Relaxed structures: Y3Fe2B2N3

One point defect at a time was put into Y3Fe2B2N3: B vacancy; Fe vacancy. The perfect cell has 50 atoms. Its lattice was held, and the atoms relaxed.

Y3Fe2B2N3 (I4/mmm), spin-polarized, relaxed in r2SCAN:
{"group": "I4/mmm", "cell": {"a": 3.44, "c": 20.561}, "sites": [["B", "4e", 0, 0, 0.185], ["Fe", "4d", 0, 0.5, 0.25], ["N", "2b", 0, 0, 0.5], ["N", "4e", 0, 0, 0.1138], ["Y", "2a", 0, 0, 0], ["Y", "4e", 0, 0, 0.378]]}

A neutral B vacancy in Y3Fe2B2N3 (I4/mmm), 50-atom cell, spin-polarized, relaxed in r2SCAN:
{"group": "I4", "cell": {"a": 7.692, "c": 20.561}, "sites": [["B", "2a", 0, 0, 0.6148], ["B", "8c", 0.0974, 0.3001, 0.4845], ["B", "8c", 0.1, 0.2996, 0.1147], ["Fe", "4b", 0, 0.5, 0.0492], ["Fe", "8c", 0.098, 0.7998, 0.5496], ["Fe", "8c", 0.1015, 0.7975, 0.0512], ["N", "2a", 0, 0, 0.2995], ["N", "2a", 0, 0, 0.6865], ["N", "2a", 0, 0, 0.9177], ["N", "8c", 0.0997, 0.2997, 0.8001], ["N", "8c", 0.1003, 0.2994, 0.4134], ["N", "8c", 0.1005, 0.3001, 0.186], ["Y", "2a", 0, 0, 0.1782], ["Y", "2a", 0, 0, 0.4215], ["Y", "2a", 0, 0, 0.8], ["Y", "8c", 0.0978, 0.2957, 0.921], ["Y", "8c", 0.0988, 0.2999, 0.6784], ["Y", "8c", 0.0996, 0.2998, 0.3]]}

A neutral B vacancy in Y3Fe2B2N3 (I4/mmm), 50-atom cell, spin-polarized, relaxed in PBEsol:
{"group": "I4", "cell": {"a": 7.63, "c": 20.28}, "sites": [["B", "2a", 0, 0, 0.6112], ["B", "8c", 0.0995, 0.2986, 0.113], ["B", "8c", 0.1007, 0.3015, 0.4878], ["Fe", "4b", 0, 0.5, 0.0496], ["Fe", "8c", 0.0965, 0.8044, 0.0517], ["Fe", "8c", 0.1017, 0.7994, 0.5497], ["N", "2a", 0, 0, 0.3007], ["N", "2a", 0, 0, 0.6845], ["N", "2a", 0, 0, 0.912], ["N", "8c", 0.1, 0.3005, 0.4149], ["N", "8c", 0.1002, 0.3009, 0.7991], ["N", "8c", 0.1004, 0.3, 0.1856], ["Y", "2a", 0, 0, 0.1792], ["Y", "2a", 0, 0, 0.4221], ["Y", "2a", 0, 0, 0.7988], ["Y", "8c", 0.0976, 0.2934, 0.9212], ["Y", "8c", 0.0994, 0.3004, 0.3003], ["Y", "8c", 0.0995, 0.2998, 0.6777]]}

A neutral Fe vacancy in Y3Fe2B2N3 (I4/mmm), 50-atom cell, spin-polarized, relaxed in r2SCAN:
{"group": "I-4", "cell": {"a": 7.692, "c": 20.561}, "sites": [["B", "4e", 0, 0, 0.3153], ["B", "8g", 0.1035, 0.3017, 0.8151], ["B", "8g", 0.1062, 0.2841, 0.1847], ["Fe", "2d", 0, 0.5, 0.75], ["Fe", "8g", 0.0971, 0.8025, 0.7498], ["Fe", "8g", 0.0997, 0.7938, 0.2499], ["N", "2a", 0, 0, 0], ["N", "4e", 0, 0, 0.3865], ["N", "8g", 0.098, 0.3033, 0.1151], ["N", "8g", 0.1003, 0.3004, 0.8865], ["N", "8g", 0.1004, 0.3001, 0.4994], ["Y", "2b", 0, 0, 0.5], ["Y", "4e", 0, 0, 0.1217], ["Y", "8g", 0.0992, 0.3009, 0.6223], ["Y", "8g", 0.0999, 0.3005, 0.9998], ["Y", "8g", 0.1005, 0.298, 0.3778]]}

A neutral Fe vacancy in Y3Fe2B2N3 (I4/mmm), 50-atom cell, spin-polarized, relaxed in PBEsol:
{"group": "I-4", "cell": {"a": 7.63, "c": 20.28}, "sites": [["B", "4e", 0, 0, 0.1888], ["B", "8g", 0.1044, 0.2862, 0.6867], ["B", "8g", 0.1045, 0.2998, 0.311], ["Fe", "2c", 0, 0.5, 0.25], ["Fe", "8g", 0.0916, 0.8046, 0.2498], ["Fe", "8g", 0.0988, 0.7822, 0.75], ["N", "2b", 0, 0, 0.5], ["N", "4e", 0, 0, 0.1152], ["N", "8g", 0.0981, 0.3018, 0.6152], ["N", "8g", 0.1001, 0.3001, 0.9999], ["N", "8g", 0.1018, 0.3003, 0.3849], ["Y", "2a", 0, 0, 0], ["Y", "4e", 0, 0, 0.3779], ["Y", "8g", 0.0991, 0.3013, 0.1225], ["Y", "8g", 0.0997, 0.2983, 0.8777], ["Y", "8g", 0.1002, 0.3001, 0.4995]]}
